Relaxed structures: Ta5Ni8

Films of Ta5Ni8 with (10-11) faces were cut to different thicknesses. Each has the bulk's composition, and bare surfaces. The in-plane lattice was held at the bulk's, and all atoms relaxed.

Ta5Ni8 (R-3m), relaxed in PBEsol:
{"group": "R-3m", "cell": {"a": 4.764, "c": 26.092}, "sites": [["Ni", "6c", 0, 0, 0.3457], ["Ni", "18h", 0.0081, 0.5041, 0.4092], ["Ta", "3a", 0, 0, 0], ["Ta", "6c", 0, 0, 0.1646], ["Ta", "6c", 0, 0, 0.4456]]}

Ta5Ni8 (R-3m), relaxed in r2SCAN+rVV10:
{"group": "R-3m", "cell": {"a": 4.768, "c": 26.089}, "sites": [["Ni", "6c", 0, 0, 0.3458], ["Ni", "18h", 0.0087, 0.5043, 0.409], ["Ta", "3a", 0, 0, 0], ["Ta", "6c", 0, 0, 0.1644], ["Ta", "6c", 0, 0, 0.4455]]}

The (10-11) surface of Ta5Ni8 (R-3m), 4.1 Å film, relaxed in r2SCAN:
13
Lattice="9.1513 -0.0014 0 -1.2486 4.6159 0 0 0 16.6316" pbc="T T F"
Ni 1.599 2.909 6.585
Ni 7.019 0.69 7.12
Ni 6.409 2.942 7.12
Ni 0.232 0.063 7.166
Ta 2.603 0.704 7.526
Ta 3.902 3.532 7.776
Ta 0 2.477 8.316
Ta 5.248 1.42 8.856
Ta 6.547 4.248 9.105
Ni 1.016 0.275 9.465
Ni 2.741 2.01 9.512
Ni 2.132 4.262 9.512
Ni 7.552 2.043 10.046

The (10-11) surface of Ta5Ni8 (R-3m), 4.1 Å film, relaxed in PBEsol:
13
Lattice="9.1217 0 0 -1.2438 4.5983 0 0 0 16.6316" pbc="T T F"
Ni 1.608 2.902 6.596
Ni 6.997 0.688 7.124
Ni 6.39 2.934 7.124
Ni 0.228 0.062 7.178
Ta 2.603 0.704 7.518
Ta 3.895 3.521 7.778
Ta 0 2.467 8.316
Ta 5.227 1.414 8.853
Ta 6.519 4.231 9.114
Ni 1.016 0.275 9.454
Ni 2.732 2.001 9.508
Ni 2.124 4.247 9.508
Ni 7.514 2.032 10.036

The (10-11) surface of Ta5Ni8 (R-3m), 4.1 Å film, relaxed in r2SCAN+rVV10:
13
Lattice="9.1212 -0.0022 0 -1.2449 4.6022 0 0 0 16.6316" pbc="T T F"
Ni 1.589 2.899 6.582
Ni 7.004 0.69 7.119
Ni 6.397 2.935 7.119
Ni 0.236 0.064 7.166
Ta 2.602 0.704 7.522
Ta 3.892 3.522 7.778
Ta -0.001 2.469 8.316
Ta 5.228 1.414 8.853
Ta 6.518 4.233 9.11
Ni 1.007 0.273 9.466
Ni 2.723 2.002 9.513
Ni 2.116 4.246 9.513
Ni 7.531 2.037 10.049

The (10-11) surface of Ta5Ni8 (R-3m), 8.1 Å film, relaxed in r2SCAN:
26
Lattice="9.1513 -0.0014 0 -1.2486 4.6159 0 0 0 20.7064" pbc="T T F"
Ni 1.735 2.946 6.619
Ta 3.23 0.874 6.679
Ni 0.872 0.236 7.394
Ta 4.029 3.567 7.659
Ni 7.364 0.688 7.86
Ni 6.707 3.118 7.86
Ta -0.075 2.457 8.337
Ni 2.284 1.835 8.754
Ni 1.649 4.182 8.754
Ta 5.052 1.367 8.914
Ni 0.516 0.14 9.879
Ni 7.404 2.003 9.978
Ta 5.904 4.074 10.061
Ta 3.246 3.355 10.645
Ni 2.994 0.81 10.728
Ni 0.731 2.675 10.827
Ta 5.346 1.446 11.792
Ni 8.115 0.978 11.953
Ni 7.501 3.247 11.953
Ta 1.322 0.358 12.37
Ni 3.035 2.125 12.846
Ni 2.443 4.311 12.846
Ta 5.122 3.862 13.047
Ni 0.375 2.578 13.312
Ta 7.169 1.939 14.028
Ni 7.416 4.483 14.087

The (10-11) surface of Ta5Ni8 (R-3m), 8.1 Å film, relaxed in PBEsol:
26
Lattice="9.1217 0 0 -1.2438 4.5983 0 0 0 20.7064" pbc="T T F"
Ta 3.234 0.875 6.71
Ni 1.72 2.933 6.655
Ni 0.861 0.233 7.405
Ta 4.026 3.556 7.681
Ni 7.311 0.693 7.833
Ni 6.664 3.087 7.833
Ta -0.086 2.444 8.352
Ni 2.27 1.83 8.775
Ni 1.639 4.162 8.775
Ta 5.013 1.356 8.939
Ni 0.522 0.141 9.888
Ni 7.356 1.99 9.962
Ta 5.885 4.059 10.045
Ni 3.01 0.814 10.745
Ta 3.236 3.343 10.661
Ni 0.722 2.663 10.818
Ta 5.352 1.448 11.767
Ni 8.096 0.974 11.932
Ni 7.483 3.24 11.932
Ta 1.33 0.36 12.354
Ni 3.054 2.111 12.873
Ni 2.458 4.315 12.873
Ta 5.096 3.846 13.026
Ni 0.383 2.571 13.302
Ta 7.132 1.929 13.997
Ni 7.402 4.47 14.051

The (10-11) surface of Ta5Ni8 (R-3m), 8.1 Å film, relaxed in r2SCAN+rVV10:
26
Lattice="9.1212 -0.0022 0 -1.2449 4.6022 0 0 0 20.7064" pbc="T T F"
Ni 1.72 2.935 6.629
Ta 3.22 0.871 6.682
Ni 0.862 0.233 7.399
Ta 4.016 3.556 7.664
Ni 7.334 0.687 7.857
Ni 6.68 3.104 7.857
Ta -0.078 2.448 8.342
Ni 2.274 1.829 8.759
Ni 1.641 4.169 8.759
Ta 5.028 1.36 8.924
Ni 0.518 0.14 9.882
Ni 7.378 1.996 9.978
Ta 5.885 4.061 10.059
Ta 3.234 3.344 10.647
Ni 2.986 0.808 10.729
Ni 0.725 2.666 10.825
Ta 5.336 1.443 11.783
Ni 8.09 0.975 11.947
Ni 7.478 3.236 11.947
Ta 1.321 0.357 12.364
Ni 3.03 2.117 12.85
Ni 2.439 4.302 12.85
Ta 5.103 3.85 13.043
Ni 0.381 2.573 13.308
Ta 7.144 1.933 14.024
Ni 7.4 4.471 14.078

The (10-11) surface of Ta5Ni8 (R-3m), 12.2 Å film, relaxed in r2SCAN:
39
Lattice="9.1513 -0.0014 0 -1.2486 4.6159 0 0 0 24.7812" pbc="T T F"
Ni 1.732 2.945 6.602
Ta 3.239 0.876 6.661
Ni 0.873 0.236 7.386
Ta 4.045 3.571 7.628
Ni 7.387 0.696 7.869
Ni 6.73 3.123 7.869
Ta -0.06 2.461 8.35
Ni 2.284 1.838 8.73
Ni 1.65 4.18 8.73
Ta 5.05 1.366 8.884
Ni 0.492 0.133 9.863
Ni 7.423 2.008 9.998
Ta 5.909 4.075 10.058
Ta 3.24 3.353 10.585
Ni 2.947 0.797 10.707
Ni 0.709 2.669 10.972
Ta 5.337 1.444 11.71
Ni 8.062 0.973 11.982
Ni 7.453 3.224 11.982
Ta 1.248 0.338 12.391
Ni 2.946 2.066 12.799
Ni 2.337 4.317 12.799
Ta 5.062 3.846 13.071
Ni 0.538 2.622 13.809
Ni 7.451 4.492 14.075
Ta 7.158 1.936 14.197
Ta 4.489 1.214 14.723
Ni 2.975 3.282 14.783
Ni 2.004 0.542 14.918
Ta 5.348 3.923 15.897
Ni 8.748 1.11 16.051
Ni 8.114 3.452 16.051
Ta 1.307 2.83 16.432
Ni 3.668 2.167 16.912
Ni 3.012 4.594 16.912
Ta 6.353 1.719 17.153
Ni 1.622 0.439 17.395
Ta 7.16 4.413 18.12
Ni -0.484 2.346 18.179

The (10-11) surface of Ta5Ni8 (R-3m), 12.2 Å film, relaxed in PBEsol:
39
Lattice="9.1217 0 0 -1.2438 4.5983 0 0 0 24.7812" pbc="T T F"
Ni 1.71 2.93 6.641
Ta 3.234 0.875 6.697
Ni 0.852 0.231 7.406
Ta 4.038 3.56 7.658
Ni 7.33 0.699 7.855
Ni 6.683 3.092 7.855
Ta -0.076 2.447 8.376
Ni 2.264 1.83 8.752
Ni 1.634 4.159 8.752
Ta 5.005 1.354 8.924
Ni 0.493 0.133 9.885
Ni 7.367 1.993 9.991
Ta 5.882 4.059 10.053
Ta 3.226 3.34 10.6
Ni 2.943 0.796 10.725
Ni 0.702 2.657 10.976
Ta 5.324 1.44 11.718
Ni 8.031 0.966 11.967
Ni 7.423 3.215 11.967
Ta 1.244 0.336 12.391
Ni 2.943 2.057 12.814
Ni 2.334 4.306 12.814
Ta 5.041 3.831 13.063
Ni 0.542 2.614 13.806
Ni 7.422 4.475 14.056
Ta 7.14 1.931 14.182
Ta 4.483 1.213 14.729
Ni 2.999 3.279 14.79
Ni 1.995 0.54 14.897
Ta 5.36 3.917 15.858
Ni 8.732 1.112 16.029
Ni 8.102 3.442 16.029
Ta 1.32 2.825 16.406
Ni 3.683 2.179 16.926
Ni 3.035 4.572 16.926
Ta 6.327 1.712 17.123
Ni 1.635 0.442 17.375
Ni -0.466 2.341 18.14
Ta 7.132 4.397 18.084

The (10-11) surface of Ta5Ni8 (R-3m), 12.2 Å film, relaxed in r2SCAN+rVV10:
39
Lattice="9.1212 -0.0022 0 -1.2449 4.6022 0 0 0 24.7812" pbc="T T F"
Ni 1.716 2.934 6.617
Ta 3.228 0.873 6.67
Ni 0.862 0.233 7.398
Ta 4.032 3.56 7.637
Ni 7.356 0.694 7.872
Ni 6.703 3.109 7.872
Ta -0.063 2.452 8.363
Ni 2.274 1.831 8.74
Ni 1.642 4.167 8.74
Ta 5.026 1.36 8.899
Ni 0.494 0.134 9.873
Ni 7.395 2 10.003
Ta 5.889 4.063 10.062
Ta 3.228 3.343 10.59
Ni 2.936 0.794 10.711
Ni 0.705 2.66 10.978
Ta 5.321 1.439 11.712
Ni 8.035 0.969 11.981
Ni 7.428 3.214 11.981
Ta 1.244 0.336 12.391
Ni 2.935 2.059 12.801
Ni 2.328 4.304 12.801
Ta 5.043 3.834 13.069
Ni 0.537 2.615 13.803
Ni 7.428 4.479 14.07
Ta 7.136 1.93 14.191
Ta 4.474 1.21 14.72
Ni 2.969 3.273 14.779
Ni 1.993 0.539 14.908
Ta 5.337 3.913 15.882
Ni 8.722 1.106 16.041
Ni 8.09 3.442 16.041
Ta 1.306 2.823 16.418
Ni 3.66 2.164 16.91
Ni 3.007 4.579 16.91
Ta 6.332 1.713 17.144
Ni 1.625 0.44 17.383
Ta 7.136 4.4 18.111
Ni -0.473 2.341 18.164
